Relaxed structures: SrRh4Ga6

One point defect at a time was put into SrRh4Ga6: Ga interstitial; Rh interstitial; H interstitial. The perfect cell has 33 atoms. Its lattice was held, and the atoms relaxed.

A neutral Ga interstitial in SrRh4Ga6 (P-6m2), 33-atom cell, relaxed in PBEsol:
34
Lattice="3.677 6.3687 -3.85 3.677 -6.3687 -3.85 -7.354 0 -3.85" pbc="T T T"
Ga -1.673 -3.009 -7.973
Ga 3.424 0.378 -8.009
Sr -0.282 -0.118 -7.891
Sr -3.764 -5.765 -7.575
Rh -3.739 -1.63 -7.626
Ga -2.142 2.585 -7.557
Rh 0.426 3.67 -7.275
Rh -0.99 -5.204 -7.014
Ga -1.591 5.079 -6.325
Rh 1.862 1.342 -6.192
Ga 4.946 -1.079 -6.08
Rh 4.737 1.544 -6.137
Rh -3.791 3.894 -6.105
Ga 3.505 -3.581 -6.004
Ga 2.063 -1.19 -6.027
Rh -5.358 1.647 -5.934
Rh -0.064 -2.762 -5.848
Rh -2.77 0.97 -5.784
Rh 1.454 -5.024 -5.706
Ga -4.385 -3.211 -5.693
Ga -2.083 -1.436 -5.733
Ga -0.47 2.049 -5.647
Ga 1.738 5.179 -5.399
Ga -4.912 -0.665 -5.276
Ga -2.053 -4.238 -5.055
Rh 4.064 4.203 -5.127
Rh -0.324 4.197 -4.254
Ga 3.341 0.744 -4.214
Ga 1.692 -3.128 -4.096
Ga -2.588 2.81 -4.067
Ga 1.963 3.018 -4.12
Sr 0.246 -0.109 -3.703
Ga -2.812 -0.249 -3.643
Ga -0.7 -3.034 -3.26

A neutral Rh interstitial in SrRh4Ga6 (P-6m2), 33-atom cell, relaxed in PBEsol:
34
Lattice="3.677 6.3687 -3.85 3.677 -6.3687 -3.85 -7.354 0 -3.85" pbc="T T T"
Ga 3.688 0.475 -7.769
Ga 1.483 -3.344 -7.686
Sr -0.122 -0.048 -7.669
Ga -2.238 2.861 -7.667
Ga -1.508 -3.3 -7.642
Rh -0.114 4.296 -7.551
Ga 3.676 -3.776 -6.081
Ga 2.186 -1.22 -5.878
Rh 2.282 1.311 -5.859
Rh 5.134 1.323 -5.861
Ga 1.571 5.143 -5.895
Rh -1.481 -5.036 -5.764
Rh 1.456 -5.036 -5.786
Rh -0.013 -2.599 -5.775
Ga -5.13 -1.22 -5.767
Ga 5.105 -1.22 -5.783
Ga -0.013 2.42 -5.775
Rh 3.711 3.701 -5.839
Ga -2.211 -1.219 -5.671
Rh -5.159 1.323 -5.689
Rh -2.307 1.312 -5.692
Rh -3.736 3.701 -5.711
Ga -1.596 5.143 -5.656
Ga -3.701 -3.776 -5.469
Rh 0.089 4.296 -3.999
Rh 3.665 -4.539 -3.85
Ga -1.508 -3.344 -3.864
Ga 1.484 -3.299 -3.908
Sr 0.096 -0.048 -3.881
Ga 3.665 0.534 -3.85
Ga 2.213 2.861 -3.883
Sr 3.664 5.751 -3.85
Rh 3.666 -1.916 -3.849
Ga -3.713 0.475 -3.781

A neutral Rh interstitial in SrRh4Ga6 (P-6m2), 33-atom cell, relaxed in r2SCAN:
34
Lattice="3.6945 6.3991 -3.872 3.6945 -6.3991 -3.872 -7.389 0 -3.872" pbc="T T T"
Ga 3.698 0.472 -7.813
Ga 1.495 -3.36 -7.723
Ga -1.515 -3.315 -7.682
Sr -0.119 -0.048 -7.71
Ga -2.256 2.863 -7.715
Rh -0.124 4.309 -7.604
Ga 3.692 -3.799 -6.112
Ga 2.206 -1.226 -5.911
Rh 2.288 1.322 -5.896
Rh 5.155 1.33 -5.898
Rh 3.727 3.723 -5.883
Ga 1.564 5.155 -5.934
Rh -1.485 -5.068 -5.796
Rh 1.46 -5.068 -5.82
Rh -0.012 -2.612 -5.808
Ga -5.145 -1.22 -5.805
Ga 5.12 -1.221 -5.811
Ga -0.012 2.443 -5.808
Ga -2.231 -1.226 -5.705
Rh -5.18 1.33 -5.717
Rh -2.313 1.322 -5.72
Rh -3.752 3.723 -5.733
Ga -1.589 5.156 -5.682
Ga -3.718 -3.799 -5.504
Rh 0.099 4.309 -4.012
Rh 3.682 -4.537 -3.872
Ga -1.521 -3.36 -3.893
Ga 1.49 -3.315 -3.934
Rh 3.682 -1.908 -3.872
Sr 0.094 -0.048 -3.906
Ga 3.682 0.545 -3.872
Ga 2.231 2.863 -3.9
Sr 3.682 5.79 -3.872
Ga -3.723 0.472 -3.803

A neutral H interstitial in SrRh4Ga6 (P-6m2), 33-atom cell, relaxed in PBEsol:
34
Lattice="3.677 6.3687 -3.85 3.677 -6.3687 -3.85 -7.354 0 -3.85" pbc="T T T"
Sr -0.065 -0.005 -11.443
Rh 3.647 -2.126 -7.652
Ga -3.697 0.399 -7.659
Ga -1.511 -3.393 -7.63
Ga 1.441 -3.402 -7.648
Rh -3.723 -2.144 -7.65
Sr -0.029 -0.004 -7.64
Ga 3.65 0.414 -7.638
Ga -2.247 2.977 -7.637
Ga 2.166 2.967 -7.647
Rh -0.031 4.248 -7.629
Rh -1.432 -5.066 -5.716
Rh 1.379 -5.055 -5.714
Ga -3.696 -3.892 -5.702
Ga 3.627 -3.867 -5.733
Rh -0.035 -2.623 -5.722
Ga -5.193 -1.361 -5.713
Ga 5.152 -1.252 -5.707
Ga -2.206 -1.249 -5.734
Ga 2.125 -1.248 -5.727
Rh -5.089 1.329 -5.723
Rh -2.307 1.305 -5.728
Rh 2.24 1.306 -5.717
Rh 5.054 1.314 -5.713
Ga -0.031 2.489 -5.719
Rh -3.721 3.745 -5.71
Rh 3.636 3.738 -5.724
Ga -1.554 5.119 -5.716
Ga 1.501 5.133 -5.714
Ga 1.424 -3.404 -3.796
Sr -0.063 -0.02 -3.846
Ga -3.687 0.416 -3.784
Ga 2.173 2.986 -3.804
H 1.104 0.224 -1.869

A neutral H interstitial in SrRh4Ga6 (P-6m2), 33-atom cell, relaxed in r2SCAN:
34
Lattice="3.6945 6.3991 -3.872 3.6945 -6.3991 -3.872 -7.389 0 -3.872" pbc="T T T"
Sr -0.062 0.001 -11.527
Ga -1.514 -3.402 -7.675
Ga 1.441 -3.407 -7.689
Rh -3.736 -2.149 -7.69
Rh 3.655 -2.125 -7.698
Sr -0.03 -0.003 -7.682
Ga -3.711 0.405 -7.696
Ga 3.663 0.424 -7.683
Ga -2.265 2.991 -7.682
Ga 2.169 2.972 -7.691
Rh -0.035 4.266 -7.673
Rh -1.441 -5.088 -5.757
Ga 3.639 -3.865 -5.767
Ga 2.14 -1.257 -5.751
Ga -2.226 -1.249 -5.759
Rh -2.318 1.319 -5.756
Rh -5.122 1.35 -5.755
Rh 3.64 3.748 -5.758
Ga -1.557 5.145 -5.756
Rh 1.383 -5.074 -5.749
Ga -3.71 -3.909 -5.738
Rh -0.042 -2.629 -5.748
Ga -5.214 -1.417 -5.746
Ga 5.169 -1.256 -5.745
Rh 2.247 1.308 -5.742
Rh 5.077 1.32 -5.748
Ga -0.032 2.512 -5.747
Rh -3.739 3.771 -5.747
Ga 1.494 5.157 -5.749
Sr -0.058 -0.013 -3.851
Ga 1.43 -3.416 -3.818
Ga -3.704 0.417 -3.81
Ga 2.172 3.007 -3.823
H 1.2 0.149 -1.879
